Relaxed structures: HfAlNbN3

The Al and Hf atoms of HfAlNbN3 were arranged in different patterns on the sites that they share. All patterns used one cell of 12 atoms with 4 of these sites, and the atoms and the lattice relaxed.

HfAlNbN3 (P-3m1), P-3m1 order with 33% unlike pairs, unstable to distortion according to a learned potential, relaxed in PBEsol:
{"group": "P-3m1", "cell": {"a": 3.023, "c": 15.423}, "sites": [["Al", "2d", "1/3", "2/3", 0.1631], ["Hf", "2d", "1/3", "2/3", 0.6695], ["N", "2c", 0, 0, 0.2388], ["N", "2d", "1/3", "2/3", 0.4138], ["N", "2d", "1/3", "2/3", 0.9057], ["Nb", "1a", 0, 0, 0], ["Nb", "1b", 0, 0, 0.5]]}

HfAlNbN3 (P-3m1), P-3m1 order with 0% unlike pairs, unstable to distortion according to a learned potential, relaxed in r2SCAN:
{"group": "P-3m1", "cell": {"a": 3.039, "c": 15.439}, "sites": [["Al", "2d", "1/3", "2/3", 0.4249], ["Hf", "2d", "1/3", "2/3", 0.9105], ["N", "1a", 0, 0, 0], ["N", "1b", 0, 0, 0.5], ["N", "2d", "1/3", "2/3", 0.1728], ["N", "2d", "1/3", "2/3", 0.6464], ["Nb", "2c", 0, 0, 0.2592]]}

HfAlNbN3 (P-3m1), P-3m1 order with 0% unlike pairs, unstable to distortion according to a learned potential, relaxed in PBEsol:
{"group": "P-3m1", "cell": {"a": 3.029, "c": 15.346}, "sites": [["Al", "2d", "1/3", "2/3", 0.4243], ["Hf", "2d", "1/3", "2/3", 0.9106], ["N", "1a", 0, 0, 0], ["N", "1b", 0, 0, 0.5], ["N", "2d", "1/3", "2/3", 0.1739], ["N", "2d", "1/3", "2/3", 0.6476], ["Nb", "2c", 0, 0, 0.2586]]}
